Relaxed structures: BaPtGa

Films of BaPtGa with (100) faces were cut to different thicknesses. Each has the bulk's composition, and bare surfaces. Indices refer to the conventional cell of the ordered crystal (P4/nmm). The in-plane lattice was held at the bulk's, and all atoms relaxed.

BaPtGa (P4/nmm), relaxed in r2SCAN:
{"group": "P4/nmm", "origin": 2, "cell": {"a": 4.598, "c": 7.174}, "sites": [["Ba", "2c", 0.25, 0.25, 0.6549], ["Ga", "2a", 0.25, 0.75, 0], ["Pt", "2c", 0.25, 0.25, 0.1657]]}

BaPtGa (P4/nmm), relaxed in PBEsol:
{"group": "P4/nmm", "origin": 2, "cell": {"a": 4.529, "c": 7.132}, "sites": [["Ba", "2c", 0.25, 0.25, 0.6544], ["Ga", "2a", 0.25, 0.75, 0], ["Pt", "2c", 0.25, 0.25, 0.1711]]}

The (100) surface of BaPtGa (P4/nmm), 4.6 Å film, relaxed in r2SCAN:
6
Lattice="4.6002 0 0 0 7.1645 0 0 0 15.3158" pbc="T T F"
Ba 0 4.195 6.027
Ga 2.3 0.81 6.781
Pt 0 1.471 7.517
Pt 2.3 5.694 7.799
Ga 0 6.354 8.534
Ba 2.3 2.969 9.288

The (100) surface of BaPtGa (P4/nmm), 4.6 Å film, relaxed in PBEsol:
6
Lattice="4.5284 0 0 0 7.1352 0 0 0 15.3158" pbc="T T F"
Ga 2.264 0.922 6.231
Ba 0 4.799 6.235
Pt 0 0.901 7.271
Pt 2.264 6.234 8.045
Ba 2.264 2.337 9.081
Ga 0 6.213 9.084

The (100) surface of BaPtGa (P4/nmm), 6.9 Å film, relaxed in r2SCAN:
9
Lattice="4.6002 0 0 0 7.1645 0 0 0 17.6316" pbc="T T F"
Ba 0 4.752 6.34
Ga 2.3 0.173 6.565
Pt 0 1.129 6.75
Ba 2.3 2.521 8.816
Pt 2.3 5.783 8.816
Ga 0 6.923 8.816
Pt 0 1.129 10.881
Ga 2.3 0.173 11.067
Ba 0 4.752 11.291

The (100) surface of BaPtGa (P4/nmm), 6.9 Å film, relaxed in PBEsol:
9
Lattice="4.5284 0 0 0 7.1352 0 0 0 17.6316" pbc="T T F"
Ba 0 4.72 6.415
Ga 2.264 0.152 6.605
Pt 0 1.173 6.774
Ba 2.264 2.499 8.816
Pt 2.264 5.722 8.816
Ga 0 6.912 8.816
Pt 0 1.173 10.857
Ga 2.264 0.152 11.026
Ba 0 4.72 11.217

The (100) surface of BaPtGa (P4/nmm), 9.3 Å film, relaxed in r2SCAN:
12
Lattice="4.6002 0 0 0 7.1645 0 0 0 19.9473" pbc="T T F"
Ba 0 4.936 6.359
Ga 2.3 0.426 6.474
Pt 0 1.402 6.882
Pt 2.3 6.027 8.672
Ga 0 0.005 8.948
Ba 2.3 2.601 8.876
Ga 2.3 7.159 10.999
Ba 0 4.563 11.072
Pt 0 1.137 11.275
Pt 2.3 5.762 13.065
Ga 0 6.739 13.473
Ba 2.3 2.228 13.588

The (100) surface of BaPtGa (P4/nmm), 9.3 Å film, relaxed in PBEsol:
12
Lattice="4.5284 0 0 0 7.1352 0 0 0 19.9473" pbc="T T F"
Ba 0 4.904 6.445
Ga 2.264 0.424 6.54
Pt 0 1.456 6.916
Pt 2.264 5.972 8.678
Ba 2.264 2.594 8.905
Ga 0 0.019 8.959
Ba 0 4.541 11.043
Ga 2.264 7.117 10.988
Pt 0 1.163 11.269
Pt 2.264 5.679 13.031
Ga 0 6.711 13.407
Ba 2.264 2.231 13.502

The (100) surface of BaPtGa (P4/nmm), 11.6 Å film, relaxed in r2SCAN:
15
Lattice="4.6002 0 0 0 7.1645 0 0 0 22.2631" pbc="T T F"
Ba 0 4.769 6.346
Ga 2.3 0.264 6.486
Pt 0 1.256 6.808
Pt 2.3 5.851 8.742
Ba 2.3 2.48 8.875
Ga 0 7.015 8.851
Pt 0 1.002 11.132
Ba 0 4.637 11.132
Ga 2.3 7.086 11.132
Ba 2.3 2.48 13.388
Ga 0 7.015 13.412
Pt 2.3 5.851 13.521
Pt 0 1.256 15.455
Ga 2.3 0.264 15.777
Ba 0 4.769 15.917

The (100) surface of BaPtGa (P4/nmm), 11.6 Å film, relaxed in PBEsol:
15
Lattice="4.5284 0 0 0 7.1352 0 0 0 22.2631" pbc="T T F"
Ba 0 4.723 6.459
Ga 2.264 0.256 6.601
Pt 0 1.319 6.888
Pt 2.264 5.792 8.767
Ba 2.264 2.472 8.938
Ga 0 6.99 8.89
Pt 0 1.039 11.132
Ba 0 4.605 11.132
Ga 2.264 7.018 11.132
Ba 2.264 2.472 13.325
Ga 0 6.99 13.373
Pt 2.264 5.792 13.496
Pt 0 1.319 15.375
Ga 2.264 0.256 15.662
Ba 0 4.723 15.804
